Trigonal Ag3AuSn2 from first principles

Ag3AuSn2 was built from Pd3AuSn2 (P-3m1) by replacing Pd by Ag.

How was it computed?
Our DFT code relaxed the cell in r2SCAN, with our DFT code's soft PAW datasets, plane waves to 500 eV, Gaussian smearing of 0.1 eV. A copy was also relaxed with the hybrid HSE06 (our DFT code).

Computing times, on virtual CPUs of a shared AMD EPYC server
Method | k-points | One run
r2SCAN (our DFT code) | 10×10×7 | 57 s on 1 CPU
r2SCAN (VASP) | 10×10×7 | not given
MS0 (VASP) | 10×10×7 | not given
r2SCAN (our DFT code, second run) | 10×10×7 | 34 s on 1 CPU
HISS (our DFT code) | 8×8×6 | 51 s on 8 CPUs
HSE06 (our DFT code) | 8×8×6 | 48 s on 8 CPUs
One run is the wall time to compute the 6-atom cell from scratch, at fixed geometry with those k-points, plus any analysis of its bands, orbitals and charges, which differs between methods.

A machine-learned potential finds that this structure, once disturbed, distorts and gains at least 68 meV per atom. The plasma energy is the unscreened one, from the bands' slopes on the Fermi surface, which was sampled on a fine grid of its own, and not on the k-mesh. It is not the plasmon's energy, which is shifted by transitions between bands. Among metals that have been measured, Drude fits to optical data mostly come within 10% of such values for simple and noble metals. They are up to about 40% lower for transition metals and their compounds, and lower still for strongly correlated ones. The mean over directions is a root mean square. Spin-orbit coupling can matter with Au: in tests on metals with 5d elements, it lowered the plasma energy by 5% typically and 17% at most. The product ρλ of resistivity and mean free path follows from the Fermi surface alone, which was sampled on a fine grid of its own, and not on the k-mesh. It assumes one mean free path λ for all electrons, and gives neither ρ nor λ by itself. The smaller it is, the less resistivity a thin film's or wire's surfaces add. As a guide to real films it is rough: among metals that have been measured, fits to resistivity against thickness match it for some, and are larger for most, at times tenfold. The mean over directions is a harmonic one. Spin-orbit coupling can matter with Au: in tests on W and Pt, it raised ρλ by 10 to 25%. HSE06 tends to make a metal's bands too wide and its moments too large, so a GGA is often nearer to measurement.

Where are the atoms?
{"space_group": "P-3m1 (No. 164)", "abc_angstrom": [4.788, 4.788, 6.082], "angles": [90, 90, 120], "sites": [["Ag", "1a", 0, 0, 0], ["Ag", "2d", 0.3333, 0.6667, 0.3421], ["Sn", "2d", 0.6667, 0.3333, 0.1831], ["Au", "1b", 0, 0, 0.5]]}

What does the calculation predict?
Property | Method and value
Formation energy (eV/atom) | r2SCAN gives 0.123, HSE06 gives 0.072
Volume per atom (Å³) | r2SCAN gives 20.12, HSE06 gives 20.22
Drude plasma energy (mean over directions), in eV | r2SCAN gives 7.04
Resistivity times mean free path, ρλ (mean over directions), in 10⁻¹⁶ Ω m² | r2SCAN gives 11.1

It has no band gap in r2SCAN. It has none in HISS or HSE06 either.

What is known of its stability?
At 0 K, the machine-learned potential PET-OMat-S finds it unstable against strain. In r2SCAN it is unstable against its elements.